Relaxed structures: NbO2

Sheets with different numbers of (0001) layers were taken from layered NbO2, stacked as in the bulk. Each sheet stands free in vacuum, and its atoms and in-plane lattice relaxed.

A sheet of NbO2 (P63/mmc), 2 layers, relaxed in PBE+D3(BJ):
6
Lattice="2.9634 0 0 -1.4817 2.5663 0 0 0 20.2255" pbc="T T F"
O 0 1.711 6.482
Nb 0 0 7.662
O 0 1.711 8.837
O 1.482 0.855 11.388
Nb 0 0 12.564
O 1.482 0.855 13.743

A sheet of NbO2 (P63/mmc), 3 layers, relaxed in PBE+D3(BJ):
9
Lattice="2.9628 0 0 -1.4814 2.5659 0 0 0 25.0986" pbc="T T F"
O 0 1.711 6.487
Nb 0 0 7.667
O 0 1.711 8.842
O 1.481 0.855 11.373
Nb 0 0 12.549
O 1.481 0.855 13.725
O 0 1.711 16.256
Nb 0 0 17.432
O 0 1.711 18.611
